Trigonal Li2SbOCl5 from first principles

This crystal was derived from Li2NbOF5 (P31) by replacing Nb by Sb, then replacing F by Cl.

Method
VASP relaxed the cell in PBE, with PBE PAW potentials (Li_sv, O, Cl, Sb), a 520 eV cutoff, Gaussian smearing of 0.02 eV. That geometry also served for the hybrid HSE06@PBE (GPAW) and LAK (VASP). A copy was also relaxed with the machine-learned potential SevenNet-0.

Computing times, on virtual CPUs of a shared server
Method | k-points | One run
PBE (VASP) | 4×4×1 | not given
LAK (VASP) | 4×4×1 | not given
HSE06@PBE (GPAW) | 2×2×1 | 2 min on 8 CPUs
SevenNet-0 | n/a | under 1 s on 1 CPU
One run is the wall time to compute the 27-atom cell from scratch, at fixed geometry with those k-points, plus any analysis of its bands, orbitals and charges, which differs between methods.

An atom moved by 2.2 Å as the cell relaxed, so its bonds may not be those that it was built with.

Properties
Band gap (eV): PBE gives 1.94, HSE06@PBE gives 3.50, LAK gives 2.51
Formation energy (eV/atom): PBE gives −1.249, SevenNet-0 gives −1.302
Volume per atom (Å³): PBE gives 25.34, SevenNet-0 gives 28.64
Harmonic-mean electron mass (m_e): PBE gives 1.403

In PBE the gap is indirect; the valence edge is mainly O p and Cl p; the conduction edge is mainly Cl p and Sb s.

Stability
At 0 K, SevenNet-0 finds a vibration that is very soft or unstable.

Structure
Trigonal, P31 (No. 144), with a = 6.256 Å, c = 20.188 Å
Li 3a (0.0207, 0.0251, 0.0530), 3a (0.3007, 0.7450, 0.0539)
O 3a (0.3308, 0.0554, 0.0795)
Cl 3a (0.0520, 0.6834, 0.6284), 3a (0.3942, 0.3545, 0.6289), 3a (0.3386, 0.2765, 0.3061), 3a (0.4107, 0.0694, 0.7741), 3a (0.0371, 0.3828, 0.7742)
Sb 3a (0.5986, 0.3224, 0.0352)

Li has 4 Cl at 2.56 to 2.74 and 1 O at 1.93 Å; Sb has 5 Cl at 2.43 to 2.49 and 1 O at 1.90 Å.